Relaxed structures: Ni3Si4

One point defect at a time was put into Ni3Si4: Si vacancy (6-fold site); Ni vacancy (8-fold site); Ni vacancy (10-fold site). The perfect cell has 35 atoms. Its lattice was held, and the atoms relaxed.

Ni3Si4 (P-1), relaxed in r2SCAN:
{"group": "P-1", "cell": {"a": 3.611, "b": 4.638, "c": 5.683, "alpha": 76.43, "beta": 71.47, "gamma": 90.0}, "sites": [["Ni", "1a", 0, 0, 0], ["Ni", "2i", 0.2147, 0.3277, 0.5706], ["Si", "2i", 0.1786, 0.82, 0.6431], ["Si", "2i", 0.4321, 0.6697, 0.1352]]}

Ni3Si4 (P-1), relaxed in PBEsol:
{"group": "P-1", "cell": {"a": 3.601, "b": 4.635, "c": 5.67, "alpha": 76.3, "beta": 71.49, "gamma": 90.0}, "sites": [["Ni", "1a", 0, 0, 0], ["Ni", "2i", 0.2151, 0.3272, 0.5697], ["Si", "2i", 0.1771, 0.8173, 0.6463], ["Si", "2i", 0.4326, 0.6716, 0.1342]]}

A neutral Si vacancy (6-fold site) in Ni3Si4 (P-1), 35-atom cell, relaxed in r2SCAN:
34
Lattice="-5.3886 5.4168 0.0008 -6.5358 -1.8056 4.4949 4.2413 5.4168 4.4933" pbc="T T T"
Si -2.108 3.686 0.869
Si 0.321 1.787 1.434
Ni -3.45 1.801 1.47
Si -5.049 3.603 1.474
Ni -3.522 5.411 1.453
Si -1.473 1.844 3.007
Si -6.895 3.613 2.972
Ni -3.093 3.6 3.015
Ni -3.14 7.24 3.01
Ni -3.068 0.021 3.053
Si -4.399 1.804 3.676
Si -9.805 3.612 3.688
Si 0.927 3.593 3.684
Si -4.322 5.415 3.7
Ni -6.538 1.843 4.511
Ni -1.155 3.569 4.544
Ni -6.505 5.407 4.503
Ni -1.168 7.267 4.525
Si -3.269 3.623 5.294
Si 2.104 5.419 5.309
Si -3.279 7.243 5.289
Si -8.622 5.314 5.364
Ni -4.553 1.777 5.927
Si -6.043 3.617 5.879
Ni -4.56 5.435 5.979
Si -0.813 5.422 5.978
Si -6.161 7.231 5.991
Ni -4.594 9.047 5.995
Ni -4.32 3.592 7.512
Si -2.653 5.422 7.532
Si -8.041 7.18 7.478
Ni -4.237 7.216 7.542
Si -5.599 5.437 8.183
Ni -2.331 3.58 8.942

A neutral Si vacancy (6-fold site) in Ni3Si4 (P-1), 35-atom cell, relaxed in PBEsol:
34
Lattice="-5.3768 5.4008 0.0082 -6.5277 -1.8003 4.4978 4.2258 5.4008 4.4813" pbc="T T T"
Si -2.086 3.682 0.887
Si 0.319 1.784 1.428
Ni -3.436 1.802 1.466
Si -5.043 3.584 1.457
Ni -3.516 5.393 1.456
Si -1.472 1.834 3.023
Si -6.877 3.604 2.984
Ni -3.091 3.593 3.02
Ni -3.137 7.21 3.018
Ni -3.073 0.026 3.054
Si -4.409 1.807 3.666
Si -9.798 3.603 3.684
Si 0.912 3.588 3.656
Si -4.344 5.393 3.69
Ni -6.526 1.845 4.517
Ni -1.158 3.584 4.525
Ni -6.499 5.378 4.504
Ni -1.17 7.222 4.504
Si -3.259 3.612 5.305
Si 2.109 5.407 5.306
Si -3.266 7.217 5.302
Si -8.594 5.289 5.386
Ni -4.545 1.766 5.925
Si -6.098 3.603 5.95
Ni -4.565 5.419 5.977
Si -0.819 5.41 5.959
Si -6.162 7.216 5.963
Ni -4.585 9.021 5.986
Ni -4.296 3.58 7.504
Si -2.653 5.411 7.531
Si -8.026 7.157 7.486
Ni -4.239 7.196 7.539
Si -5.608 5.414 8.159
Ni -2.332 3.571 8.934

A neutral Ni vacancy (8-fold site) in Ni3Si4 (P-1), 35-atom cell, relaxed in r2SCAN:
{"group": "P-1", "cell": {"a": 7.641, "b": 8.135, "c": 8.217, "alpha": 105.0, "beta": 95.93, "gamma": 114.16}, "sites": [["Ni", "2i", 0.035, 0.4647, 0.8585], ["Ni", "2i", 0.1674, 0.1305, 0.5322], ["Ni", "2i", 0.1948, 0.5997, 0.4041], ["Ni", "2i", 0.219, 0.0634, 0.2398], ["Ni", "2i", 0.3593, 0.7278, 0.9378], ["Ni", "2i", 0.3989, 0.2002, 0.8025], ["Ni", "2i", 0.4447, 0.6765, 0.6598], ["Si", "2i", 0.0831, 0.9512, 0.7285], ["Si", "2i", 0.0906, 0.8177, 0.3673], ["Si", "2i", 0.1027, 0.7827, 0.0302], ["Si", "2i", 0.1224, 0.6662, 0.6819], ["Si", "2i", 0.2768, 0.5407, 0.1298], ["Si", "2i", 0.2958, 0.4163, 0.7613], ["Si", "2i", 0.3058, 0.3869, 0.4339], ["Si", "2i", 0.3213, 0.2574, 0.0709], ["Si", "2i", 0.4855, 0.1449, 0.5337], ["Si", "2i", 0.4873, 0.0134, 0.1615]]}

A neutral Ni vacancy (8-fold site) in Ni3Si4 (P-1), 35-atom cell, relaxed in PBEsol:
{"group": "P-1", "cell": {"a": 7.621, "b": 8.129, "c": 8.192, "alpha": 104.93, "beta": 95.96, "gamma": 114.22}, "sites": [["Ni", "2i", 0.0353, 0.463, 0.8593], ["Ni", "2i", 0.1667, 0.1308, 0.5324], ["Ni", "2i", 0.1953, 0.6, 0.4035], ["Ni", "2i", 0.2205, 0.0636, 0.2411], ["Ni", "2i", 0.3581, 0.7293, 0.9376], ["Ni", "2i", 0.3989, 0.1999, 0.8027], ["Ni", "2i", 0.4449, 0.6753, 0.66], ["Si", "2i", 0.0835, 0.9516, 0.7324], ["Si", "2i", 0.0926, 0.8183, 0.3681], ["Si", "2i", 0.0939, 0.7848, 0.0228], ["Si", "2i", 0.1214, 0.6638, 0.6794], ["Si", "2i", 0.2779, 0.5432, 0.1301], ["Si", "2i", 0.2972, 0.4168, 0.7635], ["Si", "2i", 0.3037, 0.3861, 0.4319], ["Si", "2i", 0.317, 0.2548, 0.0685], ["Si", "2i", 0.485, 0.1452, 0.5337], ["Si", "2i", 0.4877, 0.0133, 0.1633]]}

A neutral Ni vacancy (10-fold site) in Ni3Si4 (P-1), 35-atom cell, relaxed in r2SCAN:
34
Lattice="-5.3886 5.4168 0.0008 -6.5358 -1.8056 4.4949 4.2413 5.4168 4.4933" pbc="T T T"
Ni -5.383 5.426 0.042
Si -2.097 3.655 0.837
Ni -3.444 1.835 1.476
Si 0.363 1.772 1.471
Si -5.025 3.659 1.476
Ni -3.102 3.734 2.934
Ni -3.092 7.126 2.939
Ni -3.1 0.002 3.025
Si -1.515 1.811 2.997
Si -6.894 3.613 2.979
Si -1.468 5.415 3.022
Si -4.383 1.843 3.669
Si 0.985 3.581 3.678
Si -4.423 5.431 3.673
Si -9.781 3.612 3.862
Ni -6.516 1.827 4.483
Ni -1.162 3.588 4.474
Ni -6.538 5.42 4.496
Ni -1.167 7.214 4.494
Si -3.286 3.619 5.267
Si -8.655 5.342 5.32
Si 2.104 5.427 5.299
Si -3.292 7.217 5.278
Ni -4.581 1.776 5.95
Si -6.173 3.607 5.976
Ni -4.598 5.42 5.976
Si -0.809 5.41 5.983
Si -6.195 7.221 5.999
Ni -4.604 9.024 5.969
Ni -4.229 3.583 7.505
Si -2.653 5.413 7.526
Si -8.031 7.223 7.536
Ni -4.254 7.232 7.549
Si -5.558 5.398 8.18

A neutral Ni vacancy (10-fold site) in Ni3Si4 (P-1), 35-atom cell, relaxed in PBEsol:
34
Lattice="-5.3768 5.4008 0.0082 -6.5277 -1.8003 4.4978 4.2258 5.4008 4.4813" pbc="T T T"
Ni -5.373 5.409 0.048
Si -2.085 3.662 0.851
Ni -3.43 1.833 1.479
Si 0.363 1.765 1.463
Si -5.012 3.65 1.475
Ni -3.103 3.729 2.936
Ni -3.092 7.101 2.943
Ni -3.106 0.003 3.03
Si -1.513 1.806 3.005
Si -6.88 3.603 2.996
Si -1.462 5.401 3.027
Si -4.393 1.842 3.658
Si 0.967 3.567 3.659
Si -4.44 5.416 3.66
Si -9.779 3.6 3.848
Ni -6.51 1.817 4.487
Ni -1.163 3.58 4.469
Ni -6.534 5.405 4.501
Ni -1.168 7.194 4.492
Si -3.272 3.608 5.277
Si -8.636 5.309 5.338
Si 2.104 5.411 5.3
Si -3.279 7.194 5.289
Ni -4.571 1.766 5.945
Si -6.167 3.595 5.963
Ni -4.594 5.404 5.973
Si -0.815 5.393 5.971
Si -6.193 7.202 5.99
Ni -4.594 8.997 5.966
Ni -4.235 3.57 7.502
Si -2.657 5.396 7.526
Si -8.023 7.201 7.541
Ni -4.262 7.21 7.547
Si -5.569 5.381 8.166
